Relaxed structures: Cr2Ta2C3

Biaxial strain was applied to Cr2Ta2C3 in the (010) plane. Positive strain is tensile. Indices refer to the conventional cell of the ordered crystal (C2/m). The atoms and the rest of the lattice relaxed, so that the only stress is the imposed one.

Cr2Ta2C3 (C2/m), relaxed in HISS:
{"group": "C2/m", "cell": {"a": 10.155, "b": 3.02, "c": 5.142, "beta": 110.35}, "sites": [["C", "2a", 0, 0, 0], ["C", "4i", 0.2402, 0, 0.7445], ["Cr", "4i", 0.1619, 0, 0.3421], ["Ta", "4i", 0.109, 0.5, 0.8378]]}

Cr2Ta2C3 (C2/m), +1% biaxial strain in the (010) plane, relaxed in r2SCAN:
{"group": "C2/m", "cell": {"a": 10.432, "b": 3.003, "c": 5.2, "beta": 109.44}, "sites": [["C", "2a", 0, 0, 0], ["C", "4i", 0.2424, 0, 0.7451], ["Cr", "4i", 0.157, 0, 0.3413], ["Ta", "4i", 0.1109, 0.5, 0.8396]]}

Cr2Ta2C3 (C2/m), +1% biaxial strain in the (010) plane, relaxed in PBEsol:
{"group": "C2/m", "cell": {"a": 10.388, "b": 2.985, "c": 5.168, "beta": 109.24}, "sites": [["C", "2a", 0, 0, 0], ["C", "4i", 0.2431, 0, 0.7448], ["Cr", "4i", 0.1558, 0, 0.3414], ["Ta", "4i", 0.1116, 0.5, 0.8401]]}

Cr2Ta2C3 (C2/m), +1% biaxial strain in the (010) plane, relaxed in r2SCAN+rVV10:
{"group": "C2/m", "cell": {"a": 10.416, "b": 2.995, "c": 5.185, "beta": 109.45}, "sites": [["C", "2a", 0, 0, 0], ["C", "4i", 0.2427, 0, 0.7455], ["Cr", "4i", 0.1566, 0, 0.3413], ["Ta", "4i", 0.1106, 0.5, 0.8379]]}

Cr2Ta2C3 (C2/m), +1% biaxial strain in the (010) plane, relaxed in HSE06:
{"group": "C2/m", "cell": {"a": 10.352, "b": 2.993, "c": 5.205, "beta": 110.17}, "sites": [["C", "2a", 0, 0, 0], ["C", "4i", 0.2408, 0, 0.7443], ["Cr", "4i", 0.1606, 0, 0.3418], ["Ta", "4i", 0.1091, 0.5, 0.8394]]}

Cr2Ta2C3 (C2/m), +2% biaxial strain in the (010) plane, relaxed in r2SCAN:
{"group": "C2/m", "cell": {"a": 10.535, "b": 2.989, "c": 5.251, "beta": 109.44}, "sites": [["C", "2a", 0, 0, 0], ["C", "4i", 0.2421, 0, 0.7445], ["Cr", "4i", 0.1573, 0, 0.3414], ["Ta", "4i", 0.1116, 0.5, 0.8426]]}

Cr2Ta2C3 (C2/m), +2% biaxial strain in the (010) plane, relaxed in PBEsol:
{"group": "C2/m", "cell": {"a": 10.491, "b": 2.971, "c": 5.219, "beta": 109.24}, "sites": [["C", "2a", 0, 0, 0], ["C", "4i", 0.2428, 0, 0.7441], ["Cr", "4i", 0.1561, 0, 0.3414], ["Ta", "4i", 0.1124, 0.5, 0.8431]]}

Cr2Ta2C3 (C2/m), +2% biaxial strain in the (010) plane, relaxed in r2SCAN+rVV10:
{"group": "C2/m", "cell": {"a": 10.52, "b": 2.981, "c": 5.237, "beta": 109.45}, "sites": [["C", "2a", 0, 0, 0], ["C", "4i", 0.2425, 0, 0.7449], ["Cr", "4i", 0.1569, 0, 0.3413], ["Ta", "4i", 0.1113, 0.5, 0.8408]]}

Cr2Ta2C3 (C2/m), +2% biaxial strain in the (010) plane, relaxed in HSE06:
{"group": "C2/m", "cell": {"a": 10.455, "b": 2.978, "c": 5.256, "beta": 110.17}, "sites": [["C", "2a", 0, 0, 0], ["C", "4i", 0.2407, 0, 0.7438], ["Cr", "4i", 0.161, 0, 0.342], ["Ta", "4i", 0.1096, 0.5, 0.8422]]}

Cr2Ta2C3 (C2/m), +3% biaxial strain in the (010) plane, relaxed in r2SCAN:
{"group": "C2/m", "cell": {"a": 10.638, "b": 2.976, "c": 5.303, "beta": 109.44}, "sites": [["C", "2a", 0, 0, 0], ["C", "4i", 0.2419, 0, 0.7439], ["Cr", "4i", 0.1579, 0, 0.3417], ["Ta", "4i", 0.1122, 0.5, 0.846]]}

Cr2Ta2C3 (C2/m), +3% biaxial strain in the (010) plane, relaxed in PBEsol:
{"group": "C2/m", "cell": {"a": 10.594, "b": 2.958, "c": 5.27, "beta": 109.24}, "sites": [["C", "2a", 0, 0, 0], ["C", "4i", 0.2425, 0, 0.7434], ["Cr", "4i", 0.1565, 0, 0.3415], ["Ta", "4i", 0.1131, 0.5, 0.8464]]}

Cr2Ta2C3 (C2/m), +3% biaxial strain in the (010) plane, relaxed in r2SCAN+rVV10:
{"group": "C2/m", "cell": {"a": 10.623, "b": 2.969, "c": 5.288, "beta": 109.45}, "sites": [["C", "2a", 0, 0, 0], ["C", "4i", 0.2422, 0, 0.7443], ["Cr", "4i", 0.1574, 0, 0.3415], ["Ta", "4i", 0.1119, 0.5, 0.8441]]}

Cr2Ta2C3 (C2/m), +3% biaxial strain in the (010) plane, relaxed in HSE06:
{"group": "C2/m", "cell": {"a": 10.557, "b": 2.964, "c": 5.308, "beta": 110.17}, "sites": [["C", "2a", 0, 0, 0], ["C", "4i", 0.2404, 0, 0.7432], ["Cr", "4i", 0.1614, 0, 0.3422], ["Ta", "4i", 0.1102, 0.5, 0.8454]]}

Cr2Ta2C3 (C2/m), +3% biaxial strain in the (010) plane, relaxed in HISS:
{"group": "C2/m", "cell": {"a": 10.459, "b": 2.964, "c": 5.296, "beta": 110.33}, "sites": [["C", "2a", 0, 0, 0], ["C", "4i", 0.2399, 0, 0.7434], ["Cr", "4i", 0.1627, 0, 0.3434], ["Ta", "4i", 0.1097, 0.5, 0.8457]]}

Cr2Ta2C3 (C2/m), +3% biaxial strain in the (010) plane, other dimensions held, relaxed in r2SCAN:
{"group": "C2/m", "cell": {"a": 10.638, "b": 3.019, "c": 5.303, "beta": 109.44}, "sites": [["C", "2a", 0, 0, 0], ["C", "4i", 0.2412, 0, 0.7436], ["Cr", "4i", 0.1588, 0, 0.3417], ["Ta", "4i", 0.1127, 0.5, 0.8486]]}

Cr2Ta2C3 (C2/m), +3% biaxial strain in the (010) plane, other dimensions held, relaxed in PBEsol:
{"group": "C2/m", "cell": {"a": 10.594, "b": 3.001, "c": 5.27, "beta": 109.24}, "sites": [["C", "2a", 0, 0, 0], ["C", "4i", 0.2418, 0, 0.743], ["Cr", "4i", 0.1574, 0, 0.3413], ["Ta", "4i", 0.1135, 0.5, 0.8486]]}

Cr2Ta2C3 (C2/m), +3% biaxial strain in the (010) plane, other dimensions held, relaxed in r2SCAN+rVV10:
{"group": "C2/m", "cell": {"a": 10.623, "b": 3.011, "c": 5.288, "beta": 109.45}, "sites": [["C", "2a", 0, 0, 0], ["C", "4i", 0.2416, 0, 0.7439], ["Cr", "4i", 0.1582, 0, 0.3415], ["Ta", "4i", 0.1124, 0.5, 0.8465]]}

Cr2Ta2C3 (C2/m), +3% biaxial strain in the (010) plane, other dimensions held, relaxed in HSE06:
{"group": "C2/m", "cell": {"a": 10.557, "b": 3.011, "c": 5.308, "beta": 110.17}, "sites": [["C", "2a", 0, 0, 0], ["C", "4i", 0.2397, 0, 0.7428], ["Cr", "4i", 0.1623, 0, 0.3423], ["Ta", "4i", 0.1108, 0.5, 0.8482]]}
